Computed properties of Ru2Ag3AuO10 (Pmm2)

This crystal was built from RuCu2O5 (Cm) by replacing Cu by Ag, then replacing 25% of the Ag by Au in an ordered pattern.

VASP relaxed the cell in r2SCAN+D3(BJ), with PBE PAW potentials (O, Ru_pv, Ag, Au), a 520 eV cutoff, Gaussian smearing of 0.1 eV. A copy was also relaxed with rev-vdW-DF2 (VASP).

Computing times, on virtual CPUs of a shared Intel Xeon server
Method | k-points | One run
r2SCAN+D3(BJ) (VASP) | 6×6×5 | 5.5 min on 16 CPUs
rev-vdW-DF2 (VASP) | 6×6×5 | 3.5 min on 16 CPUs
HSE06+D3(BJ) (VASP) | 3×3×3 | 30 min on 16 CPUs
One run is the wall time to compute the 16-atom cell from scratch, at fixed geometry with those k-points, plus any analysis of its bands, orbitals and charges, which differs between methods.

r2SCAN+D3(BJ) often misses the gap of magnetic compounds like this one. The density of states is a broadened average over interpolated bands, and can be 20% or more from the value at the Fermi level itself. The spins were started parallel, and another order may lie lower. A review of the runs doubts the spin moment per atom from HSE06+D3(BJ) (VASP), as a missing or small moment may come from starting with too little spin, or none.

data_Ru2Ag3AuO10
_symmetry_space_group_name_H-M 'Pmm2'
_symmetry_Int_Tables_number 25
_cell_length_a 5.826
_cell_length_b 6.219
_cell_length_c 6.456
_cell_angle_alpha 90
_cell_angle_beta 90
_cell_angle_gamma 90
loop_
_atom_site_label
_atom_site_fract_x
_atom_site_fract_y
_atom_site_fract_z
O1 0.2187 0.1952 0.9982
O2 0.2904 0.2989 0.5023
O3 0 0 0.6346
O4 0.5 0.5 0.1398
Au1 0.5 0 0.0111
Ag1 0 0.5 0.519
Ag2 0 0.5 0.0394
Ag3 0.5 0 0.5132
Ru1 0 0 0.8911
Ru2 0.5 0.5 0.3977

Property | r2SCAN+D3(BJ) | rev-vdW-DF2
Formation energy (eV/atom) | −0.472 | −0.514
Spin moment per atom (μB) | 0.02 | 0.02
Volume per atom (Å³) | 14.62 | 15.07
Density of states within 0.4 eV of E_F (states/eV per atom) | 0.26 | 0.32

It has no band gap in r2SCAN+D3(BJ), and the states at the Fermi level are mainly Ru d, O p and Ag d.

Its r2SCAN+D3(BJ) energy of mixing from RuAg2O5 and RuAu2O5 in the I4mm structure is −30 meV/atom.